Crystal record: In6GaAlN8 (Pm)

The starting structure is that of In3GaN4 (P3m1), with half of the Ga replaced by Al in one ordered arrangement.

How was it computed?
PBEsol: plane-wave DFT (VASP), gave the structure
PBE0@PBE: hybrid DFT (GPAW), at the PBEsol geometry
PET-OMAD-S: machine-learned potential, relaxed for itself

Computing times, on virtual CPUs of a shared server
Method | k-points | One run
PBEsol (VASP) | 4×7×2 | not given
MS2 (VASP) | 4×7×2 | not given
PBE0@PBE (GPAW) | 2×4×1 | 3 min on 4 CPUs
PET-OMAD-S | n/a | under 1 s on 1 CPU
One run is the wall time to compute the 16-atom cell from scratch, at fixed geometry with those k-points, plus any analysis of its bands, orbitals and charges, which differs between methods.

What does the calculation predict?
Band gap (eV): PBEsol gives 0.10, PBE0@PBE gives 1.68
Formation energy (eV/atom): PBEsol gives −0.220, PET-OMAD-S gives −0.208
Volume per atom (Å³): PBEsol gives 14.33, PET-OMAD-S gives 14.36
Bulk modulus (GPa): PET-OMAD-S gives 141

The PBEsol gap is so narrow that the bands may be crossed or inverted. The tight-binding model GFN1-xTB disagrees on the volume per atom, giving 16.11 Å³.

What is known of its stability?
At 0 K, PET-OMAD-S finds no imaginary vibration in a supercell of 32 atoms.

Where are the atoms?
The crystal is monoclinic (Pm). Its primitive cell in extended XYZ format, in Å:
16
Lattice="5.9521 0 0.0004 0 3.4368 0 0.0008 0 11.2107" pbc="T T T"
N 5.951 0 0.89
N 5.949 0 6.252
N 1.94 0 3.305
N 1.983 0 9.163
N 2.976 1.718 0.844
N 2.981 1.718 6.246
N 5.007 1.718 3.287
N 4.962 1.718 9.174
Al 0.001 0 2.765
Ga 2.972 1.718 2.767
In 5.95 0 8.4
In 1.975 0 0.103
In 1.982 0 5.483
In 2.98 1.718 8.401
In 4.969 1.718 0.115
In 4.964 1.718 5.471